Relaxed structures: Fe2GaAs

Biaxial strain was applied to Fe2GaAs in the (001) plane. Positive strain is tensile. Indices refer to the conventional cell of the ordered crystal (P21). The atoms and the rest of the lattice relaxed, so that the only stress is the imposed one.

Fe2GaAs (P21), -2% biaxial strain in the (001) plane, relaxed in LDA (VASP):
{"group": "P2_1", "cell": {"a": 4.45, "b": 4.449, "c": 4.686, "beta": 92.4}, "sites": [["As", "2a", 0.0974, 0.1624, 0.3243], ["Fe", "2a", 0.1074, 0.6354, 0.1358], ["Fe", "2a", 0.3765, 0.8613, 0.6272], ["Ga", "2a", 0.4133, 0.3408, 0.8459]]}

Fe2GaAs (P21), -1% biaxial strain in the (001) plane, relaxed in LDA (VASP):
{"group": "P2_1", "cell": {"a": 4.496, "b": 4.494, "c": 4.635, "beta": 92.31}, "sites": [["As", "2a", 0.0962, 0.1631, 0.326], ["Fe", "2a", 0.1074, 0.6337, 0.1369], ["Fe", "2a", 0.3755, 0.8624, 0.6275], ["Ga", "2a", 0.4151, 0.3408, 0.8465]]}

Fe2GaAs (P21), +1% biaxial strain in the (001) plane, relaxed in LDA (VASP):
{"group": "P2_1", "cell": {"a": 4.543, "b": 4.585, "c": 4.587, "beta": 92.17}, "sites": [["As", "2a", 0.3294, 0.3356, 0.0936], ["Fe", "2a", 0.1385, 0.8703, 0.1077], ["Fe", "2a", 0.3721, 0.1349, 0.627], ["Ga", "2a", 0.1523, 0.6592, 0.5813]]}

Fe2GaAs (P21), +2% biaxial strain in the (001) plane, relaxed in LDA (VASP):
{"group": "P2_1", "cell": {"a": 4.502, "b": 4.63, "c": 4.632, "beta": 92.13}, "sites": [["As", "2a", 0.3309, 0.3349, 0.0924], ["Fe", "2a", 0.1391, 0.8725, 0.1083], ["Fe", "2a", 0.3719, 0.1335, 0.6286], ["Ga", "2a", 0.152, 0.6591, 0.5797]]}

Fe2GaAs (P21), +2% biaxial strain in the (001) plane, other dimensions held, relaxed in LDA (VASP):
{"group": "P2_1", "cell": {"a": 4.588, "b": 4.63, "c": 4.632, "beta": 92.28}, "sites": [["As", "2a", 0.3283, 0.3346, 0.0926], ["Fe", "2a", 0.1361, 0.8726, 0.1094], ["Fe", "2a", 0.374, 0.1329, 0.6298], ["Ga", "2a", 0.1527, 0.6599, 0.5803]]}
